Relaxed structures: Cs2SrGeI6

In Cs2SrGeI6 at 1.5 GPa, every Cs atom was replaced by Na, K, Rb or Tl. Each began in the structure of Cs2SrGeI6, and the atoms and the lattice relaxed at 1.5 GPa within its symmetry.

Na2SrGeI6 (P4/mmm), at 1.5 GPa, relaxed in PBE (GPAW):
{"group": "P4/mmm", "cell": {"a": 6.021, "c": 12.097}, "sites": [["Ge", "1d", 0.5, 0.5, 0.5], ["I", "2e", 0, 0.5, 0.5], ["I", "2f", 0, 0.5, 0], ["I", "2h", 0.5, 0.5, 0.2638], ["Na", "2g", 0, 0, 0.302], ["Sr", "1c", 0.5, 0.5, 0]]}

K2SrGeI6 (P4/mmm), at 1.5 GPa, relaxed in PBE (GPAW):
{"group": "P4/mmm", "cell": {"a": 6.064, "c": 12.085}, "sites": [["Ge", "1d", 0.5, 0.5, 0.5], ["I", "2e", 0, 0.5, 0.5], ["I", "2f", 0, 0.5, 0], ["I", "2h", 0.5, 0.5, 0.2621], ["K", "2g", 0, 0, 0.2742], ["Sr", "1c", 0.5, 0.5, 0]]}

Rb2SrGeI6 (P4/mmm), at 1.5 GPa, relaxed in PBE (GPAW):
{"group": "P4/mmm", "cell": {"a": 6.08, "c": 12.11}, "sites": [["Ge", "1d", 0.5, 0.5, 0.5], ["I", "2e", 0, 0.5, 0.5], ["I", "2f", 0, 0.5, 0], ["I", "2h", 0.5, 0.5, 0.2617], ["Rb", "2g", 0, 0, 0.2672], ["Sr", "1c", 0.5, 0.5, 0]]}

Tl2SrGeI6 (P4/mmm), at 1.5 GPa, relaxed in PBE (GPAW):
{"group": "P4/mmm", "cell": {"a": 6.037, "c": 12.056}, "sites": [["Ge", "1d", 0.5, 0.5, 0.5], ["I", "2e", 0, 0.5, 0.5], ["I", "2f", 0, 0.5, 0], ["I", "2h", 0.5, 0.5, 0.2633], ["Sr", "1c", 0.5, 0.5, 0], ["Tl", "2g", 0, 0, 0.2857]]}
